Relaxed structures: Y3Ir2AgIn3

Hydrostatic pressure was applied to Y3Ir2AgIn3. The atoms and the lattice relaxed at each pressure.

Y3Ir2AgIn3 (P-62m), relaxed in r2SCAN (VASP):
{"group": "P-62m", "cell": {"a": 7.661, "c": 3.853}, "sites": [["Ag", "1a", 0, 0, 0], ["In", "3g", 0, 0.2667, 0.5], ["Ir", "2d", "1/3", "2/3", 0.5], ["Y", "3f", 0, 0.5874, 0]]}

Y3Ir2AgIn3 (P-62m), relaxed in PBEsol (Quantum ESPRESSO):
{"group": "P-62m", "cell": {"a": 7.588, "c": 3.803}, "sites": [["Ag", "1a", 0, 0, 0], ["In", "3g", 0, 0.2666, 0.5], ["Ir", "2d", "1/3", "2/3", 0.5], ["Y", "3f", 0, 0.588, 0]]}

Y3Ir2AgIn3 (P-62m), relaxed in optB88-vdW (VASP):
{"group": "P-62m", "cell": {"a": 7.694, "c": 3.845}, "sites": [["Ag", "1a", 0, 0, 0], ["In", "3g", 0, 0.2676, 0.5], ["Ir", "2d", "1/3", "2/3", 0.5], ["Y", "3f", 0, 0.5886, 0]]}

Y3Ir2AgIn3 (P-62m), relaxed in revTPSS (VASP):
{"group": "P-62m", "cell": {"a": 7.626, "c": 3.803}, "sites": [["Ag", "1a", 0, 0, 0], ["In", "3g", 0, 0.2665, 0.5], ["Ir", "2d", "1/3", "2/3", 0.5], ["Y", "3f", 0, 0.5887, 0]]}

Y3Ir2AgIn3 (P-62m), at 2 GPa, relaxed in r2SCAN (VASP):
{"group": "P-62m", "cell": {"a": 7.621, "c": 3.82}, "sites": [["Ag", "1a", 0, 0, 0], ["In", "3g", 0, 0.2664, 0.5], ["Ir", "2d", "1/3", "2/3", 0.5], ["Y", "3f", 0, 0.5879, 0]]}

Y3Ir2AgIn3 (P-62m), at 2 GPa, relaxed in PBEsol (Quantum ESPRESSO):
{"group": "P-62m", "cell": {"a": 7.553, "c": 3.768}, "sites": [["Ag", "1a", 0, 0, 0], ["In", "3g", 0, 0.2666, 0.5], ["Ir", "2d", "1/3", "2/3", 0.5], ["Y", "3f", 0, 0.5886, 0]]}

Y3Ir2AgIn3 (P-62m), at 2 GPa, relaxed in optB88-vdW (VASP):
{"group": "P-62m", "cell": {"a": 7.654, "c": 3.81}, "sites": [["Ag", "1a", 0, 0, 0], ["In", "3g", 0, 0.2674, 0.5], ["Ir", "2d", "1/3", "2/3", 0.5], ["Y", "3f", 0, 0.5892, 0]]}

Y3Ir2AgIn3 (P-62m), at 2 GPa, relaxed in revTPSS (VASP):
{"group": "P-62m", "cell": {"a": 7.592, "c": 3.767}, "sites": [["Ag", "1a", 0, 0, 0], ["In", "3g", 0, 0.2665, 0.5], ["Ir", "2d", "1/3", "2/3", 0.5], ["Y", "3f", 0, 0.5894, 0]]}

Y3Ir2AgIn3 (P-62m), at 4 GPa, relaxed in r2SCAN (VASP):
{"group": "P-62m", "cell": {"a": 7.586, "c": 3.79}, "sites": [["Ag", "1a", 0, 0, 0], ["In", "3g", 0, 0.2663, 0.5], ["Ir", "2d", "1/3", "2/3", 0.5], ["Y", "3f", 0, 0.5884, 0]]}

Y3Ir2AgIn3 (P-62m), at 4 GPa, relaxed in PBEsol (Quantum ESPRESSO):
{"group": "P-62m", "cell": {"a": 7.523, "c": 3.736}, "sites": [["Ag", "1a", 0, 0, 0], ["In", "3g", 0, 0.2666, 0.5], ["Ir", "2d", "1/3", "2/3", 0.5], ["Y", "3f", 0, 0.5892, 0]]}

Y3Ir2AgIn3 (P-62m), at 4 GPa, relaxed in optB88-vdW (VASP):
{"group": "P-62m", "cell": {"a": 7.619, "c": 3.777}, "sites": [["Ag", "1a", 0, 0, 0], ["In", "3g", 0, 0.2674, 0.5], ["Ir", "2d", "1/3", "2/3", 0.5], ["Y", "3f", 0, 0.5898, 0]]}

Y3Ir2AgIn3 (P-62m), at 4 GPa, relaxed in revTPSS (VASP):
{"group": "P-62m", "cell": {"a": 7.564, "c": 3.731}, "sites": [["Ag", "1a", 0, 0, 0], ["In", "3g", 0, 0.2667, 0.5], ["Ir", "2d", "1/3", "2/3", 0.5], ["Y", "3f", 0, 0.5901, 0]]}

Y3Ir2AgIn3 (P-62m), at 8 GPa, relaxed in r2SCAN (VASP):
{"group": "P-62m", "cell": {"a": 7.526, "c": 3.733}, "sites": [["Ag", "1a", 0, 0, 0], ["In", "3g", 0, 0.2663, 0.5], ["Ir", "2d", "1/3", "2/3", 0.5], ["Y", "3f", 0, 0.5894, 0]]}

Y3Ir2AgIn3 (P-62m), at 8 GPa, relaxed in PBEsol (Quantum ESPRESSO):
{"group": "P-62m", "cell": {"a": 7.474, "c": 3.67}, "sites": [["Ag", "1a", 0, 0, 0], ["In", "3g", 0, 0.2671, 0.5], ["Ir", "2d", "1/3", "2/3", 0.5], ["Y", "3f", 0, 0.5907, 0]]}

Y3Ir2AgIn3 (P-62m), at 8 GPa, relaxed in optB88-vdW (VASP):
{"group": "P-62m", "cell": {"a": 7.56, "c": 3.713}, "sites": [["Ag", "1a", 0, 0, 0], ["In", "3g", 0, 0.2676, 0.5], ["Ir", "2d", "1/3", "2/3", 0.5], ["Y", "3f", 0, 0.5911, 0]]}

Y3Ir2AgIn3 (P-62m), at 8 GPa, relaxed in revTPSS (VASP):
{"group": "P-62m", "cell": {"a": 7.519, "c": 3.661}, "sites": [["Ag", "1a", 0, 0, 0], ["In", "3g", 0, 0.2675, 0.5], ["Ir", "2d", "1/3", "2/3", 0.5], ["Y", "3f", 0, 0.5917, 0]]}
